Relaxed structures: CoNi3B2

The amount of Fe in CoNi3B2 was varied, by putting it in place of one Co atom in cells of 36 and 24 atoms. In each cell the atoms and the lattice relaxed.

CoNi3B2 (Fmm2), spin-polarized, relaxed in r2SCAN (VASP):
{"group": "Fmm2", "cell": {"a": 4.177, "b": 7.038, "c": 6.975}, "sites": [["B", "8b", 0.25, 0.25, 0.2512], ["Co", "4a", 0, 0, 0.8306], ["Ni", "4a", 0, 0, 0.1664], ["Ni", "8c", 0, 0.1679, 0.5003]]}

Fe substituting for Co in CoNi3B2 (Fmm2), 16.7% Fe, spin-polarized, relaxed in r2SCAN (VASP):
{"group": "Amm2", "cell": {"a": 7.051, "b": 12.541, "c": 6.983}, "sites": [["B", "8f", 0.2461, 0.0858, 0.4166], ["B", "8f", 0.2502, 0.0835, 0.9151], ["B", "8f", 0.251, 0.2497, 0.9162], ["Co", "2a", 0, 0, 0.8347], ["Co", "4d", 0, 0.1675, 0.3363], ["Co", "4e", 0.5, 0.1669, 0.8361], ["Fe", "2b", 0.5, 0, 0.3305], ["Ni", "2a", 0, 0, 0.5002], ["Ni", "2b", 0.5, 0, 0.9972], ["Ni", "4c", 0.1683, 0, 0.1666], ["Ni", "4c", 0.3313, 0, 0.6637], ["Ni", "4d", 0, 0.1661, 0.0005], ["Ni", "4e", 0.5, 0.1665, 0.5009], ["Ni", "8f", 0.1676, 0.1668, 0.6673], ["Ni", "8f", 0.3321, 0.1667, 0.1671]]}

Fe substituting for Co in CoNi3B2 (Fmm2), 16.7% Fe, spin-polarized, relaxed in PBEsol (VASP):
{"group": "Amm2", "cell": {"a": 6.963, "b": 12.546, "c": 6.97}, "sites": [["B", "8f", 0.2481, 0.0837, 0.5849], ["B", "8f", 0.2498, 0.0832, 0.0855], ["B", "8f", 0.2503, 0.2497, 0.0849], ["Co", "2a", 0, 0, 0.1636], ["Co", "4d", 0, 0.167, 0.663], ["Co", "4e", 0.5, 0.1667, 0.1629], ["Fe", "2b", 0.5, 0, 0.6654], ["Ni", "2a", 0, 0, 0.499], ["Ni", "2b", 0.5, 0, 0.9988], ["Ni", "4c", 0.1679, 0, 0.8343], ["Ni", "4c", 0.3315, 0, 0.3345], ["Ni", "4d", 0, 0.1665, 0.9988], ["Ni", "4e", 0.5, 0.1664, 0.4989], ["Ni", "8f", 0.168, 0.1668, 0.3335], ["Ni", "8f", 0.3317, 0.1666, 0.8333]]}

Fe substituting for Co in CoNi3B2 (Fmm2), 25% Fe, spin-polarized, relaxed in r2SCAN (VASP):
{"group": "Imm2", "cell": {"a": 7.064, "b": 8.357, "c": 6.99}, "sites": [["B", "8e", 0.2452, 0.3712, 0.2503], ["B", "8e", 0.2489, 0.3759, 0.7491], ["Co", "2b", 0, 0.5, 0.6676], ["Co", "4d", 0, 0.2494, 0.1689], ["Fe", "2a", 0, 0, 0.6639], ["Ni", "2a", 0, 0, 0.3306], ["Ni", "2b", 0, 0.5, 0.3337], ["Ni", "4c", 0.1679, 0.5, 0.001], ["Ni", "4c", 0.1682, 0, 0.9971], ["Ni", "4d", 0, 0.2496, 0.8338], ["Ni", "8e", 0.1676, 0.2499, 0.5012]]}

Fe substituting for Co in CoNi3B2 (Fmm2), 25% Fe, spin-polarized, relaxed in PBEsol (VASP):
{"group": "Imm2", "cell": {"a": 6.97, "b": 8.364, "c": 6.97}, "sites": [["B", "8e", 0.2479, 0.126, 0.2485], ["B", "8e", 0.2496, 0.1244, 0.7481], ["Co", "2a", 0, 0, 0.6701], ["Co", "4d", 0, 0.2506, 0.1702], ["Fe", "2b", 0, 0.5, 0.6681], ["Ni", "2a", 0, 0, 0.3343], ["Ni", "2b", 0, 0.5, 0.3349], ["Ni", "4c", 0.168, 0, 0.9997], ["Ni", "4c", 0.1685, 0.5, 0.9987], ["Ni", "4d", 0, 0.2502, 0.8345], ["Ni", "8e", 0.1681, 0.2501, 0.5]]}
